LaY2Sc3O9 (Cm)

This crystal was derived from LaY2Lu3O9 (Cm; itself made from Y2O3 by substitution) by replacing Lu by Sc.

How was it computed?
We optimised the atoms and lattice with plane-wave HSE06 in VASP, keeping the symmetry. We then ran G0W0@HSE06 (VASP) on the result.

Computing times, on virtual CPUs of a shared AMD EPYC server
Method | k-points | One run
HSE06 (VASP) | 4×4×2 | 28 min on 16 CPUs
r2SCAN (VASP) | 7×7×3 | 2.5 min on 6 CPUs
mBJ (VASP) | 7×7×3 | 12 min on 2 CPUs
PBE0 (VASP) | 4×4×2 | 20 min on 16 CPUs
G0W0@HSE06 (VASP) | 3×3×1 | 11 min on 16 CPUs
evGW@r2SCAN (VASP) | 3×3×1 | 29 min on 16 CPUs
One run is the wall time to compute the 15-atom cell from scratch, at fixed geometry with those k-points, plus any analysis of its bands, orbitals and charges, which differs between methods. Semilocal runs correct the energies, forces and stresses of HSE06 (VASP) for a coarse k-mesh, and a single run's time leaves them out.

The G0W0@HSE06 k-mesh misses a band edge, which was reached by a step of 0.09 eV along the r2SCAN bands. The HSE06 k-mesh is coarse, which can put its gap about 0.1 eV off.

Where are the atoms?
data_LaY2Sc3O9
_symmetry_space_group_name_H-M 'Cm'
_symmetry_Int_Tables_number 8
_cell_length_a 13.661
_cell_length_b 3.379
_cell_length_c 8.488
_cell_angle_alpha 90
_cell_angle_beta 99.69
_cell_angle_gamma 90
loop_
_atom_site_label
_atom_site_fract_x
_atom_site_fract_y
_atom_site_fract_z
O1 0.1257 0 0.2912
O2 0.8411 0 0.0238
O3 0.7933 0 0.3949
O4 0.4548 0 0.3177
O5 0.5086 0 0.6239
O6 0.5215 0 0.0224
O7 0.191 0 0.9796
O8 0.187 0 0.6515
O9 0.8601 0 0.7184
Y1 0.6331 0 0.4871
Y2 0.7007 0 0.1432
La1 0.0376 0 0.812
Sc1 0.367 0 0.4988
Sc2 0.306 0 0.8553
Sc3 0.9724 0 0.18

What does the calculation predict?
Band gap (eV): HSE06 gives 4.91, G0W0@HSE06 gives 5.51
Formation energy (eV/atom): HSE06 gives −3.629
Volume per atom (Å³): HSE06 gives 12.87

In HSE06 the gap is indirect; the valence edge is mainly O p; the conduction edge is mainly Sc d and La d. evGW@r2SCAN tends to overestimate gaps. The self-consistent evGW@r2SCAN in the program VASP gives a band gap of 5.78 eV. Local-orbital PBEsol in the program CP2K disagrees on the band gap, giving 3.21 eV. PBEsol in the program VASP disagrees on the band gap, giving 3.29 eV. PBEsol in the program GPAW has no result, as it didn't converge within the allowed steps. LDA in the program GPAW has no result, as it didn't converge within the allowed steps.

What is known of its stability?
At 0 K, the machine-learned potential MACE-MPA-0 finds it unstable against strain.